Relaxed structures: Ti5Mg2

A uniaxial stress strained Ti5Mg2 along [010]. Positive strain is tensile. The atoms and the rest of the lattice relaxed, so that the only stress is the imposed one.

Ti5Mg2 (C2/m), +0.75% uniaxial strain along [010], relaxed in r2SCAN (VASP):
{"group": "C2/m", "cell": {"a": 9.553, "b": 4.123, "c": 6.524, "beta": 98.4}, "sites": [["Mg", "4i", 0.0672, 0.5, 0.7129], ["Ti", "2a", 0, 0, 0], ["Ti", "4i", 0.1535, 0, 0.4223], ["Ti", "4i", 0.2204, 0.5, 0.1428]]}

Ti5Mg2 (C2/m), +0.75% uniaxial strain along [010], relaxed in PBEsol (GPAW):
{"group": "C2/m", "cell": {"a": 9.466, "b": 4.077, "c": 6.443, "beta": 98.72}, "sites": [["Mg", "4i", 0.067, 0.5, 0.7129], ["Ti", "2a", 0, 0, 0], ["Ti", "4i", 0.1541, 0, 0.4217], ["Ti", "4i", 0.2191, 0.5, 0.1424]]}

Ti5Mg2 (C2/m), +1.5% uniaxial strain along [010], relaxed in r2SCAN (VASP):
{"group": "C2/m", "cell": {"a": 9.526, "b": 4.153, "c": 6.505, "beta": 98.4}, "sites": [["Mg", "4i", 0.067, 0.5, 0.7131], ["Ti", "2a", 0, 0, 0], ["Ti", "4i", 0.1535, 0, 0.4223], ["Ti", "4i", 0.2208, 0.5, 0.1429]]}

Ti5Mg2 (C2/m), +1.5% uniaxial strain along [010], relaxed in PBEsol (GPAW):
{"group": "C2/m", "cell": {"a": 9.439, "b": 4.107, "c": 6.424, "beta": 98.69}, "sites": [["Mg", "4i", 0.0668, 0.5, 0.7132], ["Ti", "2a", 0, 0, 0], ["Ti", "4i", 0.154, 0, 0.4217], ["Ti", "4i", 0.2195, 0.5, 0.1426]]}

Ti5Mg2 (C2/m), +2.25% uniaxial strain along [010], relaxed in r2SCAN (VASP):
{"group": "C2/m", "cell": {"a": 9.499, "b": 4.184, "c": 6.487, "beta": 98.4}, "sites": [["Mg", "4i", 0.0668, 0.5, 0.7132], ["Ti", "2a", 0, 0, 0], ["Ti", "4i", 0.1535, 0, 0.4222], ["Ti", "4i", 0.2212, 0.5, 0.1431]]}

Ti5Mg2 (C2/m), +2.25% uniaxial strain along [010], relaxed in PBEsol (GPAW):
{"group": "C2/m", "cell": {"a": 9.413, "b": 4.137, "c": 6.405, "beta": 98.67}, "sites": [["Mg", "4i", 0.0667, 0.5, 0.7134], ["Ti", "2a", 0, 0, 0], ["Ti", "4i", 0.1539, 0, 0.4217], ["Ti", "4i", 0.22, 0.5, 0.1428]]}

Ti5Mg2 (C2/m), +2.25% uniaxial strain along [010], other dimensions held, relaxed in r2SCAN (VASP):
{"group": "C2/m", "cell": {"a": 9.583, "b": 4.184, "c": 6.543, "beta": 98.41}, "sites": [["Mg", "4i", 0.067, 0.5, 0.7133], ["Ti", "2a", 0, 0, 0], ["Ti", "4i", 0.1539, 0, 0.4222], ["Ti", "4i", 0.221, 0.5, 0.1431]]}

Ti5Mg2 (C2/m), +2.25% uniaxial strain along [010], other dimensions held, relaxed in PBEsol (GPAW):
{"group": "C2/m", "cell": {"a": 9.495, "b": 4.137, "c": 6.462, "beta": 98.74}, "sites": [["Mg", "4i", 0.0668, 0.5, 0.7134], ["Ti", "2a", 0, 0, 0], ["Ti", "4i", 0.1544, 0, 0.4216], ["Ti", "4i", 0.2197, 0.5, 0.1428]]}
